Relaxed structures: In3Na5O4

The amount of Pb in In3Na5O4 was varied, by putting it in place of one In atom (3-fold site) in cells of 36 and 24 atoms. In each cell the atoms and the lattice relaxed.

In3Na5O4 (Pmm2), relaxed in PBE (VASP):
{"group": "Pmm2", "cell": {"a": 3.551, "b": 7.765, "c": 8.158}, "sites": [["In", "1b", 0, 0.5, 0.6926], ["In", "2h", 0.5, 0.2887, 0.9488], ["Na", "1a", 0, 0, 0.1991], ["Na", "1a", 0, 0, 0.783], ["Na", "1b", 0, 0.5, 0.2949], ["Na", "2h", 0.5, 0.1895, 0.4969], ["O", "1a", 0, 0, 0.4887], ["O", "1c", 0.5, 0, 0.0117], ["O", "1d", 0.5, 0.5, 0.1213], ["O", "1d", 0.5, 0.5, 0.5172]]}

Pb substituting for In (3-fold site) in In3Na5O4 (Pmm2), 11.1% Pb, relaxed in PBE (VASP):
36
Lattice="0 7.5123 0 -0.2208 0 8.3089 10.9543 0 0.2911" pbc="T T T"
O 2.902 0 0.466
O 6.534 0 0.476
O 10.161 0 0.659
O 2.88 3.756 1.042
O 6.515 3.756 1.184
O 10.153 3.756 1.235
Na 1.019 0 1.775
Na 4.703 0 1.868
Na 8.288 0 1.963
Na 1.003 3.756 2.348
Na 4.65 3.756 2.538
Na 8.306 3.756 2.635
O 0.957 0 4.097
O 4.627 0 4.188
Na 2.811 1.433 4.185
Na 6.434 1.441 4.244
Na 2.811 6.079 4.185
Na 6.434 6.071 4.244
O 8.241 0 4.284
O 2.978 3.756 4.349
Na 10.055 1.433 4.377
Na 10.055 6.079 4.377
O 6.428 3.756 4.472
O 9.88 3.756 4.532
Pb 0.912 3.756 5.788
In 4.626 3.756 5.843
In 8.155 3.756 5.937
Na 0.895 0 6.424
Na 4.604 0 6.505
Na 8.142 0 6.599
In 2.752 2.099 7.945
In 2.752 5.413 7.945
In 6.333 2.136 8.056
In 9.915 2.099 8.135
In 6.333 5.376 8.056
In 9.915 5.413 8.135

Pb substituting for In (3-fold site) in In3Na5O4 (Pmm2), 16.7% Pb, relaxed in PBE (VASP):
24
Lattice="7.4497 0 0.198 0 -7.2368 0 3.9529 0 -8.4835" pbc="T T T"
O 6.863 0 -7.741
O 10.63 0 -7.641
O 6.862 -3.618 -7.401
O 10.613 -3.618 -7.301
Na 4.989 0 -6.549
Na 8.715 0 -6.489
Na 4.975 -3.618 -6.051
Na 8.699 -3.618 -5.915
Na 3.053 -5.854 -4.361
Na 3.053 -1.383 -4.361
Na 6.805 -5.854 -4.261
Na 6.805 -1.383 -4.261
O 4.929 0 -4.283
O 8.654 0 -4.22
O 2.963 -3.618 -4.079
O 6.881 -3.618 -3.975
Pb 4.882 -3.618 -2.546
In 8.608 -3.618 -2.486
Na 1.145 0 -2.166
Na 4.869 0 -2.034
In 2.947 -5.283 -0.327
In 2.947 -1.954 -0.327
In 6.698 -5.283 -0.227
In 6.698 -1.954 -0.227

Pb substituting for In (3-fold site) in In3Na5O4 (Pmm2), 16.7% Pb, relaxed in r2SCAN (VASP):
24
Lattice="7.4366 0 0.1976 0 -7.0491 0 3.941 0 -8.28" pbc="T T T"
O 6.839 0 -7.558
O 10.614 0 -7.458
O 6.831 -3.525 -7.183
O 10.603 -3.525 -7.083
Na 4.977 0 -6.418
Na 8.696 0 -6.351
Na 4.962 -3.525 -5.871
Na 8.679 -3.525 -5.711
Na 3.042 -5.696 -4.286
Na 3.042 -1.353 -4.286
Na 6.795 -5.696 -4.186
Na 6.795 -1.353 -4.186
O 4.918 0 -4.208
O 8.637 0 -4.13
O 2.833 -3.525 -3.957
O 6.986 -3.525 -3.847
Pb 4.871 -3.525 -2.456
In 8.59 -3.525 -2.368
Na 1.141 0 -2.107
Na 4.859 0 -1.996
In 2.959 -5.132 -0.336
In 2.959 -1.917 -0.336
In 6.668 -5.132 -0.237
In 6.668 -1.917 -0.237
